Relaxed structures: TiGe2O6

Films of TiGe2O6 with (001) faces were cut to different thicknesses. Each has the bulk's composition, and bare surfaces. Indices refer to the conventional cell of the ordered crystal (C2). The in-plane lattice was held at the bulk's, and all atoms relaxed.

The (001) surface of TiGe2O6 (C2), 11.7 Å film, relaxed in PBE (VASP):
18
Lattice="5.4672 0.0001 0 -2.3824 4.5136 0 0 0 23.638" pbc="T T F"
O -0.805 3.843 7.068
O 2.921 1.961 7.397
Ge 1.76 0.814 7.932
O 0.174 1.439 8.316
Ti -1.157 2.6 8.43
O -0.204 4.465 9.497
O 3.571 2.324 10.141
Ge 2.767 0.952 10.881
O 1.364 1.515 11.81
O 1.487 4.465 11.828
Ge 1.16 2.989 12.757
O -0.426 3.1 13.497
O 2.318 2.911 14.141
Ti -1.072 2.645 15.208
O 4.603 0.891 15.322
Ge 1.842 3.742 15.706
O 0.24 3.431 16.241
O 3.171 3.056 16.57
